Relaxed structures: LiLaGe2

One point defect at a time was put into LiLaGe2: Li vacancy; Ge vacancy (4-fold site); La vacancy. The perfect cell has 32 atoms. Its lattice was held, and the atoms relaxed.

A neutral Li vacancy in LiLaGe2 (Pnma), 32-atom cell, relaxed in r2SCAN:
31
Lattice="0 -8.027 0 7.9082 -4.0135 0 0 4.0135 10.9105" pbc="T T T"
Ge 6.159 -7.024 0.761
Ge 6.168 -3.01 0.767
Li 7.849 -9.027 1.209
Li 7.849 -5.02 1.209
La 2.846 -7.024 1.46
La 2.85 -3.01 1.459
Ge 5.215 -9.029 1.98
Ge 5.215 -5.018 1.98
Ge 1.252 -5.019 3.48
Ge 1.252 -1.001 3.48
La 6.805 -7.024 4.015
La 6.796 -3.01 4.021
Li 3.9 -5.036 4.263
Li 3.9 -0.984 4.263
Ge 2.224 -7.024 4.697
Ge 2.228 -3.01 4.678
Ge 5.646 -5.035 6.258
Ge 5.646 -0.985 6.258
Li 4.023 -3.01 6.668
La 1.136 -5.028 6.907
La 1.136 -0.992 6.907
Ge 6.64 -7.024 7.405
Ge 6.681 -3.01 7.397
Ge 2.696 -3.01 8.946
Ge 2.707 1.003 8.898
La 5.05 -5.024 9.436
La 5.05 -0.997 9.436
Li 0.058 -3.01 9.687
Li 0.057 1.003 9.686
Ge 1.742 -5.025 10.147
Ge 1.742 -0.995 10.147

A neutral Li vacancy in LiLaGe2 (Pnma), 32-atom cell, relaxed in PBEsol:
31
Lattice="0 -7.9902 0 7.7623 -3.9951 0 0 3.9951 10.7695" pbc="T T T"
Ge 6.045 -6.991 0.74
Ge 6.046 -2.996 0.739
Li 7.704 -8.988 1.189
Li 7.704 -4.995 1.189
La 2.785 -6.991 1.431
La 2.786 -2.996 1.434
Ge 5.112 -8.989 1.97
Ge 5.112 -4.994 1.97
Ge 1.218 -5.008 3.43
Ge 1.218 -0.984 3.43
La 6.663 -6.991 3.974
La 6.654 -2.996 3.984
Li 3.817 -4.997 4.196
Li 3.817 -0.995 4.196
Ge 2.168 -2.996 4.633
Ge 2.206 -6.991 4.679
Ge 5.522 -5.02 6.166
Ge 5.522 -0.972 6.166
Li 3.942 -2.996 6.583
La 1.116 -4.999 6.808
La 1.116 -0.994 6.808
Ge 6.51 -6.991 7.33
Ge 6.555 -2.996 7.309
Ge 2.695 0.999 8.722
Ge 2.658 -2.996 8.817
La 4.977 -4.994 9.333
La 4.977 -0.998 9.333
Li 0.071 -2.996 9.567
Li 0.071 0.999 9.558
Ge 1.735 -5.013 10.024
Ge 1.735 -0.979 10.024

A neutral Ge vacancy (4-fold site) in LiLaGe2 (Pnma), 32-atom cell, relaxed in r2SCAN:
31
Lattice="0 -8.027 0 7.9082 -4.0135 0 0 4.0135 10.9105" pbc="T T T"
Ge 6.149 -3.01 0.714
Ge 6.126 -7.024 0.758
Li 7.833 -9.042 1.205
Li 7.833 -5.005 1.205
La 2.861 -7.024 1.444
La 2.845 -3.01 1.441
Ge 5.217 -9.052 1.989
Ge 5.217 -4.996 1.989
Ge 1.272 -5.027 3.45
Ge 1.272 -0.993 3.45
La 6.802 -7.024 4.001
La 6.793 -3.01 4.059
Li 3.934 -5.01 4.323
Li 3.934 -1.01 4.323
Ge 2.226 -7.024 4.685
Ge 2.154 -3.01 4.706
Ge 5.876 -5.168 6.374
Ge 5.876 -0.852 6.374
Li 4.078 -7.024 6.63
Li 4.087 -3.01 6.58
La 1.061 -5.058 6.874
La 1.061 -0.962 6.874
Ge 6.583 -3.01 7.408
Ge 2.62 -3.01 8.855
Ge 2.68 1.003 8.887
La 4.996 -4.956 9.421
La 4.996 -1.064 9.421
Li 0.02 1.003 9.661
Li 0.063 -3.01 9.779
Ge 1.706 -5.021 10.12
Ge 1.706 -0.999 10.12

A neutral Ge vacancy (4-fold site) in LiLaGe2 (Pnma), 32-atom cell, relaxed in PBEsol:
31
Lattice="0 -7.9902 0 7.7623 -3.9951 0 0 3.9951 10.7695" pbc="T T T"
Ge 6.01 -6.991 0.733
Ge 6.021 -2.996 0.693
Li 7.682 -9.008 1.183
Li 7.682 -4.974 1.183
La 2.794 -6.991 1.419
La 2.773 -2.996 1.412
Ge 5.103 -9.009 1.98
Ge 5.103 -4.974 1.98
Ge 1.234 -5.006 3.4
Ge 1.234 -0.987 3.4
La 6.664 -6.991 3.945
La 6.657 -2.996 4.013
Li 3.861 -4.988 4.277
Li 3.861 -1.004 4.277
Ge 2.182 -6.991 4.641
Ge 2.119 -2.996 4.658
Ge 5.776 -5.156 6.285
Ge 5.776 -0.837 6.285
Li 4.012 -2.996 6.502
Li 3.997 -6.991 6.555
La 1.07 -5.031 6.78
La 1.07 -0.962 6.78
Ge 6.482 -2.996 7.318
Ge 2.597 -2.996 8.732
Ge 2.649 0.999 8.774
La 4.921 -4.937 9.32
La 4.921 -1.056 9.32
Li 0.03 0.999 9.54
Li 0.029 -2.996 9.562
Ge 1.679 -4.992 10.005
Ge 1.679 -1.001 10.005

A neutral La vacancy in LiLaGe2 (Pnma), 32-atom cell, relaxed in r2SCAN:
31
Lattice="0 -8.027 0 7.9082 -4.0135 0 0 4.0135 10.9105" pbc="T T T"
Ge 6.072 -7.024 0.726
Ge 6.139 -3.01 0.72
Li 7.828 -8.989 1.265
Li 7.828 -5.058 1.265
La 2.842 -7.024 1.449
La 2.881 -3.01 1.47
Ge 5.211 -9.042 1.938
Ge 5.211 -5.005 1.938
Ge 1.266 -5.006 3.531
Ge 1.266 -1.014 3.531
La 6.806 -3.01 4.014
Li 3.979 -5.073 4.257
Li 3.979 -0.948 4.257
Ge 2.192 -7.024 4.716
Ge 2.264 -3.01 4.679
Ge 5.794 -5.03 6.174
Ge 5.794 -0.99 6.174
Li 4.026 -7.024 6.64
Li 4.043 -3.01 6.637
La 1.064 -5 6.875
La 1.064 -1.02 6.875
Ge 6.623 -7.024 7.465
Ge 6.629 -3.01 7.453
Ge 2.664 -3.01 8.923
Ge 2.662 1.003 8.935
La 5.029 -5.025 9.448
La 5.029 -0.996 9.448
Li 0.041 -3.01 9.71
Li 0.031 1.003 9.719
Ge 1.74 -5.019 10.163
Ge 1.74 -1.001 10.163

A neutral La vacancy in LiLaGe2 (Pnma), 32-atom cell, relaxed in PBEsol:
31
Lattice="0 -7.9902 0 7.7623 -3.9951 0 0 3.9951 10.7695" pbc="T T T"
Ge 5.951 -6.991 0.703
Ge 6.011 -2.996 0.704
Li 7.679 -8.961 1.225
Li 7.679 -5.022 1.225
La 2.766 -6.991 1.431
La 2.808 -2.996 1.451
Ge 5.094 -8.996 1.932
Ge 5.094 -4.987 1.932
Ge 1.198 -4.969 3.483
Ge 1.198 -1.023 3.483
La 6.661 -2.996 3.962
Li 3.876 -5.048 4.21
Li 3.876 -0.945 4.21
Ge 2.208 -2.996 4.642
Ge 2.125 -6.991 4.661
Ge 5.714 -5.023 6.06
Ge 5.714 -0.97 6.06
Li 3.957 -6.991 6.55
Li 3.984 -2.996 6.551
La 1.074 -4.983 6.8
La 1.074 -1.01 6.8
Ge 6.522 -6.991 7.388
Ge 6.525 -2.996 7.351
Ge 2.64 -2.996 8.799
Ge 2.638 0.999 8.809
La 4.957 -5 9.323
La 4.957 -0.992 9.323
Li 0.056 -2.996 9.596
Li 0.043 0.999 9.596
Ge 1.722 -4.997 10.049
Ge 1.722 -0.996 10.049
